Relaxed structures: Sr6TaO8

In Sr6TaO8, every O atom was replaced by S or Se. Each began in the structure of Sr6TaO8, and the atoms and the lattice relaxed within its symmetry.

Sr6TaO8 (Fm-3m), relaxed in SOGGA (VASP):
{"group": "Fm-3m", "cell": {"a": 10.085}, "sites": [["O", "8c", 0.25, 0.25, 0.25], ["O", "24e", 0, 0, 0.2006], ["Sr", "24d", 0, 0.25, 0.25], ["Ta", "4a", 0, 0, 0]]}

Sr6TaO8 (Fm-3m), relaxed in LDA (SIESTA):
{"group": "Fm-3m", "cell": {"a": 9.935}, "sites": [["O", "8c", 0.25, 0.25, 0.25], ["O", "24e", 0, 0, 0.2037], ["Sr", "24d", 0, 0.25, 0.25], ["Ta", "4a", 0, 0, 0]]}

Sr6TaS8 (Fm-3m), relaxed in PBEsol (VASP):
{"group": "Fm-3m", "cell": {"a": 11.734}, "sites": [["S", "8c", 0.25, 0.25, 0.25], ["S", "24e", 0, 0, 0.2148], ["Sr", "24d", 0, 0.25, 0.25], ["Ta", "4a", 0, 0, 0]]}

Sr6TaS8 (Fm-3m), relaxed in SOGGA (VASP):
{"group": "Fm-3m", "cell": {"a": 11.698}, "sites": [["S", "8c", 0.25, 0.25, 0.25], ["S", "24e", 0, 0, 0.2148], ["Sr", "24d", 0, 0.25, 0.25], ["Ta", "4a", 0, 0, 0]]}

Sr6TaS8 (Fm-3m), relaxed in LDA (SIESTA):
{"group": "Fm-3m", "cell": {"a": 11.61}, "sites": [["S", "8c", 0.25, 0.25, 0.25], ["S", "24e", 0, 0, 0.2151], ["Sr", "24d", 0, 0.25, 0.25], ["Ta", "4a", 0, 0, 0]]}

Sr6TaSe8 (Fm-3m), relaxed in PBEsol (VASP):
{"group": "Fm-3m", "cell": {"a": 12.207}, "sites": [["Se", "8c", 0.25, 0.25, 0.25], ["Se", "24e", 0, 0, 0.2172], ["Sr", "24d", 0, 0.25, 0.25], ["Ta", "4a", 0, 0, 0]]}

Sr6TaSe8 (Fm-3m), relaxed in SOGGA (VASP):
{"group": "Fm-3m", "cell": {"a": 12.168}, "sites": [["Se", "8c", 0.25, 0.25, 0.25], ["Se", "24e", 0, 0, 0.2172], ["Sr", "24d", 0, 0.25, 0.25], ["Ta", "4a", 0, 0, 0]]}

Sr6TaSe8 (Fm-3m), relaxed in LDA (SIESTA):
{"group": "Fm-3m", "cell": {"a": 12.062}, "sites": [["Se", "8c", 0.25, 0.25, 0.25], ["Se", "24e", 0, 0, 0.2185], ["Sr", "24d", 0, 0.25, 0.25], ["Ta", "4a", 0, 0, 0]]}
